Relaxed structures: Ir11Ni

The amount of Cu in Ir11Ni was varied, by putting it in place of one Ir atom (site 5 of 6) in cells of 48 and 12 atoms. In each cell the atoms and the lattice relaxed.

Cu substituting for Ir (site 5 of 6) in Ir11Ni (P-6m2), 2.27% Cu, relaxed in PBE:
{"group": "P3m1", "cell": {"a": 5.476, "c": 26.355}, "sites": [["Cu", "1a", 0, 0, 0.9153], ["Ir", "1a", 0, 0, 0.083], ["Ir", "1a", 0, 0, 0.2538], ["Ir", "1a", 0, 0, 0.4223], ["Ir", "1a", 0, 0, 0.5779], ["Ir", "1a", 0, 0, 0.7478], ["Ir", "1c", "2/3", "1/3", 0.1686], ["Ir", "1c", "2/3", "1/3", 0.3383], ["Ir", "1c", "2/3", "1/3", 0.6622], ["Ir", "1c", "2/3", "1/3", 0.8321], ["Ir", "1c", "2/3", "1/3", 0.9986], ["Ir", "3d", 0.0004, 0.5002, 0.5784], ["Ir", "3d", 0.0005, 0.5002, 0.2533], ["Ir", "3d", 0.1665, 0.3329, 0.1685], ["Ir", "3d", 0.1665, 0.3329, 0.6623], ["Ir", "3d", 0.1667, 0.3335, 0.999], ["Ir", "3d", 0.1668, 0.3335, 0.3383], ["Ir", "3d", 0.1668, 0.3335, 0.8316], ["Ir", "3d", 0.5001, 0.0002, 0.4222], ["Ir", "3d", 0.5001, 0.0003, 0.0839], ["Ir", "3d", 0.5002, 0.0003, 0.7468], ["Ir", "3d", 0.5009, 0.0017, 0.9153], ["Ni", "1c", "2/3", "1/3", 0.5005], ["Ni", "3d", 0.1668, 0.3336, 0.5003]]}

Cu substituting for Ir (site 5 of 6) in Ir11Ni (P-6m2), 9.09% Cu, relaxed in PBE:
12
Lattice="2.3678 0 -1.3671 -2.3678 0 -1.3671 0 26.2051 0" pbc="T T T"
Ir -0.789 2.146 -1.367
Ir 0.789 4.38 -1.367
Ir -0.789 6.618 -1.367
Ir 0.789 8.849 -1.367
Ir -0.789 11.066 -1.367
Ni 0.789 13.129 -1.367
Ir -0.789 15.178 -1.367
Ir 0.789 17.39 -1.367
Ir -0.789 19.625 -1.367
Ir 0.789 21.833 -1.367
Cu -0.789 23.985 -1.367
Ir 0.789 26.135 -1.367
